Relaxed structures: Ti2STe3

In Ti2STe3, every Ti atom was replaced by Zr or Mo. Each began in the structure of Ti2STe3, and the atoms and the lattice relaxed within its symmetry.

Ti2STe3 (Pm), relaxed in rev-vdW-DF2 (VASP):
{"group": "Pm", "cell": {"a": 6.334, "b": 3.648, "c": 6.488, "beta": 90.93}, "sites": [["S", "1b", 0.8421, 0.5, 0.804], ["Te", "1a", 0.3409, 0, 0.7427], ["Te", "1a", 0.6851, 0, 0.2911], ["Te", "1b", 0.1837, 0.5, 0.2724], ["Ti", "1a", 0.9971, 0, 0.9962], ["Ti", "1b", 0.5261, 0.5, 0.0059]]}

Zr2STe3 (Pm), relaxed in rev-vdW-DF2 (VASP):
{"group": "Pm", "cell": {"a": 6.618, "b": 3.859, "c": 6.692, "beta": 90.83}, "sites": [["S", "1b", 0.8002, 0.5, 0.8419], ["Te", "1a", 0.294, 0, 0.685], ["Te", "1a", 0.7338, 0, 0.3429], ["Te", "1b", 0.2795, 0.5, 0.1821], ["Zr", "1a", 0.9968, 0, 0.0019], ["Zr", "1b", 0.0078, 0.5, 0.5211]]}

Mo2STe3 (Pm), relaxed in r2SCAN+rVV10 (VASP):
{"group": "Pm", "cell": {"a": 6.299, "b": 3.378, "c": 6.867, "beta": 90.87}, "sites": [["Mo", "1a", 0.9398, 0, 0.9963], ["Mo", "1b", 0.5829, 0.5, 0.0233], ["S", "1b", 0.8388, 0.5, 0.7679], ["Te", "1a", 0.3273, 0, 0.7843], ["Te", "1a", 0.6886, 0, 0.3116], ["Te", "1b", 0.1975, 0.5, 0.2287]]}

Mo2STe3 (Pm), relaxed in rev-vdW-DF2 (VASP):
{"group": "Pm", "cell": {"a": 6.324, "b": 3.365, "c": 6.729, "beta": 90.44}, "sites": [["Mo", "1a", 0.94, 0, 0.9959], ["Mo", "1b", 0.5829, 0.5, 0.0226], ["S", "1b", 0.8409, 0.5, 0.7611], ["Te", "1a", 0.3273, 0, 0.7794], ["Te", "1a", 0.6868, 0, 0.3193], ["Te", "1b", 0.1971, 0.5, 0.2339]]}

Zr2STe3 (Pm), held on the lattice of Ti2STe3, relaxed in r2SCAN+rVV10 (VASP):
{"group": "Pm", "cell": {"a": 6.398, "b": 3.678, "c": 6.598, "beta": 90.84}, "sites": [["S", "1b", 0.8403, 0.5, 0.7875], ["Te", "1a", 0.3432, 0, 0.7253], ["Te", "1a", 0.6873, 0, 0.3034], ["Te", "1b", 0.1806, 0.5, 0.2891], ["Zr", "1a", 0.0039, 0, 0.9968], ["Zr", "1b", 0.5197, 0.5, 0.0101]]}

Zr2STe3 (Pm), held on the lattice of Ti2STe3, relaxed in rev-vdW-DF2 (VASP):
{"group": "Pm", "cell": {"a": 6.334, "b": 3.648, "c": 6.487, "beta": 90.94}, "sites": [["S", "1b", 0.8394, 0.5, 0.7772], ["Te", "1a", 0.3438, 0, 0.7184], ["Te", "1a", 0.6888, 0, 0.313], ["Te", "1b", 0.1797, 0.5, 0.2969], ["Zr", "1a", 0.0028, 0, 0.9953], ["Zr", "1b", 0.5204, 0.5, 0.0113]]}
